Relaxed structures: Rh6PtGa

One point defect at a time was put into Rh6PtGa: Ga vacancy; Pt-on-Rh antisite (next to 3 Ga, 1 Pt and 8 Rh); Pt vacancy. The perfect cell has 32 atoms. Its lattice was held, and the atoms relaxed.

Rh6PtGa (C2/m), relaxed in r2SCAN:
{"group": "C2/m", "cell": {"a": 8.516, "b": 3.836, "c": 7.652, "beta": 116.92}, "sites": [["Ga", "2c", 0, 0, 0.5], ["Pt", "2a", 0, 0, 0], ["Rh", "4i", 0.0001, 0.5, 0.7477], ["Rh", "4i", 0.2462, 0, 0.8687], ["Rh", "4i", 0.249, 0.5, 0.6218]]}

Rh6PtGa (C2/m), relaxed in PBEsol:
{"group": "C2/m", "cell": {"a": 8.474, "b": 3.817, "c": 7.615, "beta": 116.92}, "sites": [["Ga", "2c", 0, 0, 0.5], ["Pt", "2a", 0, 0, 0], ["Rh", "4i", 0, 0.5, 0.251], ["Rh", "4i", 0.2463, 0, 0.8694], ["Rh", "4i", 0.249, 0.5, 0.622]]}

Rh6PtGa (C2/m), relaxed in r2SCAN+D3(BJ)-ATM:
{"group": "C2/m", "cell": {"a": 8.499, "b": 3.828, "c": 7.636, "beta": 116.91}, "sites": [["Ga", "2c", 0, 0, 0.5], ["Pt", "2a", 0, 0, 0], ["Rh", "4i", 0.0001, 0.5, 0.7478], ["Rh", "4i", 0.2462, 0, 0.8686], ["Rh", "4i", 0.249, 0.5, 0.6217]]}

A neutral Ga vacancy in Rh6PtGa (C2/m), 32-atom cell, relaxed in r2SCAN:
{"group": "C2/m", "cell": {"a": 15.305, "b": 7.673, "c": 8.516, "beta": 116.92}, "sites": [["Ga", "2a", 0, 0, 0], ["Ga", "4h", 0, 0.2491, 0.5], ["Pt", "4f", 0.25, 0.25, 0.5], ["Pt", "4i", 0.2499, 0, 0.0005], ["Rh", "4i", 0.0599, 0.5, 0.7535], ["Rh", "4i", 0.0606, 0, 0.7491], ["Rh", "4i", 0.1229, 0.5, 0.4993], ["Rh", "4i", 0.1246, 0, 0.498], ["Rh", "4i", 0.1808, 0.5, 0.2415], ["Rh", "4i", 0.1842, 0, 0.2458], ["Rh", "8j", 0.0596, 0.2546, 0.244], ["Rh", "8j", 0.1239, 0.2524, 0.0003], ["Rh", "8j", 0.1838, 0.2496, 0.7452]]}

A neutral Ga vacancy in Rh6PtGa (C2/m), 32-atom cell, relaxed in PBEsol:
{"group": "C2/m", "cell": {"a": 15.23, "b": 7.634, "c": 8.474, "beta": 116.92}, "sites": [["Ga", "2b", 0, 0.5, 0], ["Ga", "4h", 0, 0.2508, 0.5], ["Pt", "4f", 0.25, 0.25, 0.5], ["Pt", "4i", 0.2498, 0.5, 0.0005], ["Rh", "4i", 0.0601, 0, 0.7539], ["Rh", "4i", 0.0607, 0.5, 0.7492], ["Rh", "4i", 0.1235, 0, 0.4993], ["Rh", "4i", 0.1251, 0.5, 0.498], ["Rh", "4i", 0.1813, 0, 0.2418], ["Rh", "4i", 0.1845, 0.5, 0.246], ["Rh", "8j", 0.0598, 0.2454, 0.2441], ["Rh", "8j", 0.1243, 0.2475, 0.0002], ["Rh", "8j", 0.1842, 0.2504, 0.7455]]}

A neutral Ga vacancy in Rh6PtGa (C2/m), 32-atom cell, relaxed in r2SCAN+D3(BJ)-ATM:
{"group": "C2/m", "cell": {"a": 15.273, "b": 7.657, "c": 8.499, "beta": 116.91}, "sites": [["Ga", "2b", 0, 0.5, 0], ["Ga", "4h", 0, 0.2509, 0.5], ["Pt", "4f", 0.25, 0.25, 0.5], ["Pt", "4i", 0.2499, 0.5, 0.0004], ["Rh", "4i", 0.0599, 0, 0.7536], ["Rh", "4i", 0.0606, 0.5, 0.749], ["Rh", "4i", 0.1229, 0, 0.4994], ["Rh", "4i", 0.1246, 0.5, 0.498], ["Rh", "4i", 0.1808, 0, 0.2414], ["Rh", "4i", 0.1842, 0.5, 0.2458], ["Rh", "8j", 0.0595, 0.2453, 0.2439], ["Rh", "8j", 0.1238, 0.2475, 0.0003], ["Rh", "8j", 0.1838, 0.2504, 0.7452]]}

A neutral Pt-on-Rh antisite (next to 3 Ga, 1 Pt and 8 Rh) in Rh6PtGa (C2/m), 32-atom cell, relaxed in r2SCAN:
32
Lattice="0 -7.6729 0 8.5163 0 0.0043 -3.4676 3.8365 6.8216" pbc="T T T"
Pt 4.262 -5.755 0.002
Pt 4.262 -1.918 0.002
Rh 1.714 -5.745 0.882
Rh 5.961 -3.836 0.893
Rh 1.714 -1.928 0.882
Rh 5.967 0 0.904
Rh 7.627 -5.732 1.724
Rh 3.384 -3.836 1.728
Rh 7.627 -1.941 1.724
Rh 3.402 0 1.714
Rh 5.081 -5.752 2.585
Rh 0.833 -3.836 2.581
Rh 5.081 -1.921 2.585
Pt 0.83 0 2.585
Ga 2.531 -5.746 3.415
Ga 6.779 -3.836 3.419
Ga 2.531 -1.927 3.415
Ga 6.775 0 3.42
Rh 4.226 -3.836 4.25
Rh -0.044 -1.935 4.248
Rh 4.221 0 4.242
Rh -0.044 1.935 4.248
Rh 1.67 -3.836 5.106
Rh 5.922 -1.915 5.103
Rh 1.669 0 5.122
Rh 5.922 1.915 5.103
Rh -0.917 -3.836 5.924
Rh 3.343 -1.917 5.929
Rh -0.915 0 5.927
Rh 3.343 1.917 5.929
Pt 5.038 -3.836 6.817
Pt -3.466 0 6.819

A neutral Pt-on-Rh antisite (next to 3 Ga, 1 Pt and 8 Rh) in Rh6PtGa (C2/m), 32-atom cell, relaxed in PBEsol:
32
Lattice="0 -7.6335 0 8.4739 0 0.0039 -3.4506 3.8168 6.7882" pbc="T T T"
Pt 4.24 -5.725 0.002
Pt 4.24 -1.908 0.002
Rh 1.707 -5.716 0.874
Rh 5.934 -3.817 0.885
Rh 1.707 -1.918 0.874
Rh 5.94 0 0.894
Rh 7.595 -5.704 1.706
Rh 3.373 -3.817 1.71
Rh 7.595 -1.929 1.706
Rh 3.389 0 1.698
Rh 5.057 -5.723 2.57
Rh 0.828 -3.817 2.566
Rh 5.057 -1.91 2.57
Pt 0.828 0 2.57
Ga 2.519 -5.714 3.399
Ga 6.746 -3.817 3.402
Ga 2.519 -1.919 3.399
Ga 6.739 0 3.403
Rh 4.205 -3.817 4.23
Rh -0.044 -1.924 4.229
Rh 4.198 0 4.223
Rh -0.044 1.924 4.229
Rh 1.656 -3.817 5.089
Rh 5.886 -1.905 5.086
Rh 1.655 0 5.103
Rh 5.886 1.905 5.086
Rh -0.915 -3.817 5.902
Rh 3.324 -1.907 5.904
Rh -0.913 0 5.902
Rh 3.324 1.907 5.904
Pt 5.014 -3.817 6.783
Pt -3.449 0 6.785

A neutral Pt-on-Rh antisite (next to 3 Ga, 1 Pt and 8 Rh) in Rh6PtGa (C2/m), 32-atom cell, relaxed in r2SCAN+D3(BJ)-ATM:
32
Lattice="0 -7.6569 0 8.4994 0 0.005 -3.4601 3.8284 6.8074" pbc="T T T"
Pt 4.253 -5.743 0.002
Pt 4.253 -1.914 0.002
Rh 1.71 -5.733 0.881
Rh 5.949 -3.828 0.892
Rh 1.71 -1.924 0.881
Rh 5.955 0 0.903
Rh 7.612 -5.72 1.721
Rh 3.377 -3.828 1.724
Rh 7.612 -1.937 1.721
Rh 3.395 0 1.71
Rh 5.071 -5.74 2.581
Rh 0.831 -3.828 2.576
Rh 5.071 -1.916 2.581
Pt 0.829 0 2.58
Ga 2.526 -5.734 3.409
Ga 6.766 -3.828 3.413
Ga 2.526 -1.923 3.409
Ga 6.761 0 3.414
Rh 4.218 -3.828 4.241
Rh -0.043 -1.931 4.239
Rh 4.213 0 4.234
Rh -0.043 1.931 4.239
Rh 1.667 -3.828 5.096
Rh 5.91 -1.911 5.094
Rh 1.666 0 5.112
Rh 5.91 1.911 5.094
Rh -0.915 -3.828 5.912
Rh 3.337 -1.913 5.917
Rh -0.913 0 5.915
Rh 3.337 1.913 5.917
Pt 5.029 -3.828 6.803
Pt -3.459 0 6.805

A neutral Pt vacancy in Rh6PtGa (C2/m), 32-atom cell, relaxed in r2SCAN:
{"group": "C2/m", "cell": {"a": 15.305, "b": 7.673, "c": 8.516, "beta": 116.92}, "sites": [["Ga", "4f", 0.25, 0.25, 0.5], ["Ga", "4i", 0.2485, 0.5, 0.0001], ["Pt", "2b", 0, 0.5, 0], ["Pt", "4h", 0, 0.248, 0.5], ["Rh", "4i", 0.0643, 0, 0.7594], ["Rh", "4i", 0.0649, 0.5, 0.7518], ["Rh", "4i", 0.1254, 0, 0.498], ["Rh", "4i", 0.1267, 0.5, 0.5007], ["Rh", "4i", 0.1843, 0, 0.2459], ["Rh", "4i", 0.1898, 0.5, 0.2535], ["Rh", "8j", 0.0635, 0.2442, 0.2473], ["Rh", "8j", 0.1232, 0.2475, 0.0003], ["Rh", "8j", 0.1893, 0.2511, 0.7519]]}

A neutral Pt vacancy in Rh6PtGa (C2/m), 32-atom cell, relaxed in PBEsol:
{"group": "C2/m", "cell": {"a": 15.23, "b": 7.634, "c": 8.474, "beta": 116.92}, "sites": [["Ga", "4f", 0.25, 0.25, 0.5], ["Ga", "4i", 0.2484, 0.5, 0.0002], ["Pt", "2b", 0, 0.5, 0], ["Pt", "4h", 0, 0.2483, 0.5], ["Rh", "4i", 0.0641, 0, 0.7589], ["Rh", "4i", 0.0643, 0.5, 0.7515], ["Rh", "4i", 0.1248, 0, 0.4988], ["Rh", "4i", 0.1262, 0.5, 0.5005], ["Rh", "4i", 0.1842, 0, 0.2461], ["Rh", "4i", 0.1896, 0.5, 0.2533], ["Rh", "8j", 0.0633, 0.2444, 0.2476], ["Rh", "8j", 0.1228, 0.2477, 0.0004], ["Rh", "8j", 0.1891, 0.2513, 0.7518]]}

A neutral Pt vacancy in Rh6PtGa (C2/m), 32-atom cell, relaxed in r2SCAN+D3(BJ)-ATM:
{"group": "C2/m", "cell": {"a": 15.273, "b": 7.657, "c": 8.499, "beta": 116.91}, "sites": [["Ga", "4f", 0.25, 0.25, 0.5], ["Ga", "4i", 0.2485, 0.5, 0.0001], ["Pt", "2b", 0, 0.5, 0], ["Pt", "4h", 0, 0.2481, 0.5], ["Rh", "4i", 0.0643, 0, 0.7596], ["Rh", "4i", 0.0649, 0.5, 0.7519], ["Rh", "4i", 0.1254, 0, 0.4982], ["Rh", "4i", 0.1268, 0.5, 0.5006], ["Rh", "4i", 0.1843, 0, 0.2459], ["Rh", "4i", 0.1897, 0.5, 0.2534], ["Rh", "8j", 0.0635, 0.2441, 0.2473], ["Rh", "8j", 0.1232, 0.2474, 0.0003], ["Rh", "8j", 0.1893, 0.2511, 0.752]]}
